Relaxed structures: TiTaRu2

Films of TiTaRu2 with (110) faces were cut to different thicknesses. Each has the bulk's composition, and bare surfaces. The in-plane lattice was held at the bulk's, and all atoms relaxed.

The (110) surface of TiTaRu2 (Fm-3m), 4.4 Å film, relaxed in PBEsol (VASP):
8
Lattice="4.3766 0 0 0 6.1895 0 0 0 15.1883" pbc="T T F"
Ti 2.188 0 6.511
Ta 2.188 3.095 6.54
Ru 0 1.564 6.653
Ru 0 4.625 6.653
Ru 2.188 1.531 8.536
Ru 2.188 4.659 8.536
Ta 0 0 8.649
Ti 0 3.095 8.677

The (110) surface of TiTaRu2 (Fm-3m), 6.6 Å film, relaxed in PBEsol (VASP):
12
Lattice="4.3766 0 0 0 6.1895 0 0 0 17.3766" pbc="T T F"
Ti 2.188 0 6.433
Ta 2.188 3.095 6.5
Ru 0 1.568 6.643
Ru 0 4.621 6.643
Ta 0 0 8.688
Ru 2.188 1.55 8.688
Ti 0 3.095 8.688
Ru 2.188 4.64 8.688
Ru 0 1.568 10.734
Ru 0 4.621 10.734
Ti 2.188 0 10.943
Ta 2.188 3.095 10.877

The (110) surface of TiTaRu2 (Fm-3m), 8.8 Å film, relaxed in PBEsol (VASP):
16
Lattice="4.3766 0 0 0 6.1895 0 0 0 19.5649" pbc="T T F"
Ti 2.188 0 6.418
Ta 2.188 3.095 6.467
Ru 0 1.569 6.661
Ru 0 4.621 6.661
Ti 0 3.095 8.641
Ta 0 0 8.663
Ru 2.188 1.548 8.678
Ru 2.188 4.641 8.678
Ti 2.188 0 10.924
Ru 0 1.546 10.887
Ta 2.188 3.095 10.902
Ru 0 4.643 10.887
Ru 2.188 1.526 12.904
Ru 2.188 4.664 12.904
Ta 0 0 13.098
Ti 0 3.095 13.147
